Relaxed structures: GeAsSe

One point defect at a time was put into a sheet of GeAsSe: Ge vacancy (site 1 of 2); As vacancy. The perfect cell has 24 atoms. Its lattice was held, and the atoms relaxed.

A sheet of GeAsSe, relaxed in r2SCAN (VASP):
24
Lattice="5.0681 10.2531 0 -10.1361 0 0 0 0 16.347" pbc="T T F"
Se -4.718 1.616 6.483
Se 0.35 1.616 6.483
Se -2.884 8.637 6.483
Se 2.184 8.637 6.483
As -7.21 4.261 6.788
As -2.142 4.261 6.788
As -5.46 5.992 6.788
As -0.392 5.992 6.788
Ge -8.869 0 7.936
Ge -3.801 0 7.936
Ge -6.104 2.563 8.173
Ge -1.036 2.563 8.173
Ge -1.498 7.69 8.173
Ge 3.57 7.69 8.173
Ge -3.801 5.127 8.411
Ge 1.267 5.127 8.411
As -7.21 0.865 9.559
As -2.142 0.865 9.559
As -5.46 9.388 9.559
As -0.392 9.388 9.559
Se -4.718 3.51 9.864
Se 0.35 3.51 9.864
Se -2.884 6.743 9.864
Se 2.184 6.743 9.864

A neutral Ge vacancy (site 1 of 2) in a sheet of GeAsSe, 24-atom cell, relaxed in r2SCAN (VASP):
23
Lattice="5.0681 10.2531 0 -10.1361 0 0 0 0 16.347" pbc="T T F"
Se -4.62 1.725 6.413
Se 2.086 8.528 6.413
As -2.033 4.158 6.844
As -7.279 4.343 6.799
As -5.391 5.91 6.799
As -0.501 6.096 6.844
Se -9.036 1.64 7.014
Se -3.634 8.613 7.014
Ge -3.801 0 7.84
Ge -6.045 2.698 8.085
Ge 3.511 7.555 8.085
Ge -0.753 2.53 8.266
Ge -1.781 7.723 8.266
Ge -3.721 5.034 8.477
Ge 1.187 5.219 8.477
As -7.619 1.15 9.05
As -5.051 9.103 9.05
As -1.805 0.563 9.31
As -0.729 9.691 9.31
Se -4.67 3.39 9.883
Se 2.136 6.863 9.883
Se 0.268 3.709 10.058
Se -2.802 6.545 10.058

A neutral Ge vacancy (site 1 of 2) in a sheet of GeAsSe, 24-atom cell, relaxed in PBE (CP2K):
23
Lattice="5.1246 10.3871 0 -10.2492 0 0 0 0 16.347" pbc="T T F"
Se -4.641 1.773 6.407
Se 2.079 8.614 6.407
As -2.057 4.213 6.823
As -7.361 4.396 6.774
As -5.45 5.991 6.774
As -0.506 6.174 6.823
Se -9.104 1.655 6.982
Se -3.708 8.732 6.982
Ge -3.843 0 7.85
Ge -6.103 2.743 8.099
Ge 3.541 7.644 8.099
Ge -0.749 2.553 8.247
Ge -1.814 7.834 8.247
Ge -3.765 5.106 8.482
Ge 1.203 5.281 8.482
As -7.722 1.17 9.053
As -5.09 9.217 9.053
As -1.806 0.559 9.323
As -0.756 9.828 9.323
Se -4.725 3.456 9.928
Se 2.163 6.932 9.928
Se 0.293 3.723 10.075
Se -2.855 6.664 10.075

A neutral As vacancy in a sheet of GeAsSe, 24-atom cell, relaxed in r2SCAN (VASP):
23
Lattice="5.0681 10.2531 0 -10.1361 0 0 0 0 16.347" pbc="T T F"
Se 2.484 8.895 6.278
Se 0.402 1.623 6.543
Se -4.884 1.525 6.614
As -0.646 5.86 6.615
As -7.184 4.303 6.702
Se -2.769 8.912 6.74
As -2.342 4.094 6.825
As -5.409 5.992 6.85
Ge 1.384 10.216 7.894
Ge 3.765 7.926 7.994
Ge 1.138 5.117 8.146
Ge -1.033 2.54 8.182
Ge -1.523 7.519 8.175
Ge -8.543 0.418 8.27
Ge -6.478 2.433 8.25
Ge -3.915 4.99 8.533
Se 1.925 7.044 9.541
As 0.17 8.743 9.511
As -2.138 0.876 9.611
As -5.391 9.478 9.636
Se 0.347 3.619 9.805
Se -5.016 3.435 9.937
Se -2.864 6.609 9.924

A neutral As vacancy in a sheet of GeAsSe, 24-atom cell, relaxed in PBE (CP2K):
23
Lattice="5.1246 10.3871 0 -10.2492 0 0 0 0 16.347" pbc="T T F"
Se 2.521 9.027 6.237
Se 0.422 1.668 6.511
Se -4.912 1.577 6.607
As -0.677 5.922 6.595
As -7.271 4.343 6.678
Se -2.79 9.042 6.709
As -2.391 4.139 6.82
As -5.474 6.047 6.825
Ge 1.407 10.346 7.89
Ge 3.815 8.032 7.969
Ge 1.142 5.177 8.145
Ge -1.039 2.57 8.185
Ge -1.55 7.616 8.175
Ge -8.644 0.431 8.261
Ge -6.55 2.464 8.268
Ge -3.975 5.054 8.56
Se 1.953 7.141 9.548
As 0.18 8.848 9.53
As -2.15 0.874 9.638
As -5.442 9.595 9.649
Se 0.36 3.651 9.833
Se -5.08 3.477 9.989
Se -2.918 6.721 9.953
